KCo2Mg9 (P6/mmm)

This crystal was derived from KCo2In9 (P6/mmm) by replacing In by Mg.

PBEsol: plane-wave DFT (GPAW), gave the structure
MACE-MPA-0: machine-learned potential, relaxed for itself
LAK: meta-GGA DFT (VASP), at the PBEsol geometry
optB88-vdW: plane-wave DFT (VASP), relaxed for itself

Computing times, on virtual CPUs of a shared Intel Xeon server
Method | k-points | One run
PBEsol (GPAW) | 5×5×8 | 5.8 min on 8 CPUs
optB88-vdW (VASP) | 5×5×8 | not given
LAK (VASP) | 5×5×8 | not given
MACE-MPA-0 | n/a | under 1 s on 1 CPU
One run is the wall time to compute the 12-atom cell from scratch, at fixed geometry with those k-points, plus any analysis of its bands, orbitals and charges, which differs between methods.

The density of states is a broadened average over interpolated bands, and can be 20% or more from the value at the Fermi level itself. The spins were started parallel, and another order may lie lower.

data_KCo2Mg9
_symmetry_space_group_name_H-M 'P6/mmm'
_symmetry_Int_Tables_number 191
_cell_length_a 8.991
_cell_length_b 8.991
_cell_length_c 4.012
_cell_angle_alpha 90
_cell_angle_beta 90
_cell_angle_gamma 120
loop_
_atom_site_label
_atom_site_fract_x
_atom_site_fract_y
_atom_site_fract_z
K1 0 0 0
Co1 0.3333 0.6667 0
Mg1 0.2203 0.4407 0.5
Mg2 0 0.5 0

Formation energy (eV/atom): PBEsol gives 0.142, MACE-MPA-0 gives 0.114, optB88-vdW gives 0.065
Spin moment per atom (μB): PBEsol gives 0.02, LAK gives 0.23, optB88-vdW gives 0.00
Volume per atom (Å³): PBEsol gives 23.40, MACE-MPA-0 gives 23.84, optB88-vdW gives 23.58
Bulk modulus (GPa): MACE-MPA-0 gives 24
Density of states within 0.4 eV of E_F (states/eV per atom): PBEsol gives 0.71, LAK gives 0.57, optB88-vdW gives 0.70

It has no band gap in PBEsol, and the states at the Fermi level are mainly Co d.

At 0 K, MACE-MPA-0 finds no imaginary vibration in a supercell of 48 atoms. In PBEsol it is unstable against its elements.